GdNi2Pd2In (Imm2)

This crystal was derived from GdNi4Au (F-43m) by replacing Au by In, then replacing 50% of the Ni by Pd in an ordered pattern.

How was it computed?
The geometry is from PBEsol (our DFT code, 420 eV cutoff) under symmetry constraints. Values from the machine-learned potential SevenNet-0 and r2SCAN (VASP) follow a separate relaxation.

Computing times, on virtual CPUs of a shared AMD EPYC server
Method | k-points | One run
PBEsol (our DFT code) | 9×9×9 | 2.5 min on 1 CPU
r2SCAN (VASP) | 9×9×9 | not given
SevenNet-0 | n/a | under 1 s on 1 CPU
One run is the wall time to compute the 6-atom cell from scratch, at fixed geometry with those k-points, plus any analysis of its bands, orbitals and charges, which differs between methods.

PBEsol: Without U the 4f levels lie too near the Fermi level. r2SCAN: Without U the 4f levels lie too near the Fermi level. The density of states is a broadened average over interpolated bands, and can be 20% or more from the value at the Fermi level itself. Bulk GdNi2Pd2In was computed with parallel spins. At its relaxed geometry under PBEsol, the lower of two antiparallel starts ends within 15 meV per magnetic atom, so the true order is left open.

Where are the atoms?
The crystal is orthorhombic, Imm2 (No. 44), with a = 4.998 Å, b = 5.316 Å, c = 7.171 Å. Its sites are Pd 4d (0, 0.249, 0.626); Ni 4c (0.249, 0, 0.378); Gd 2a (0, 0, 0.003); In 2b (0, 1/2, 0.239).

What does the calculation predict?
Property | PBEsol | SevenNet-0 | r2SCAN
Formation energy (eV/atom) | −0.537 | −0.516 | −0.509
Spin moment per atom (μB) | 1.16 | n/a | 1.14
Volume per atom (Å³) | 15.88 | 16.60 | 16.29
Bulk modulus (GPa) | n/a | 122 | n/a
Density of states within 0.4 eV of E_F (states/eV per atom) | 0.68 | n/a | 0.63

It has no band gap in PBEsol. r2SCAN-L in the program VASP has no result, as it failed a test of convergence. The hybrid HISS in our DFT code has no result, as its electronic state failed the program's own checks.

What is known of its stability?
At 0 K, SevenNet-0 finds no imaginary vibration in a supercell of 48 atoms.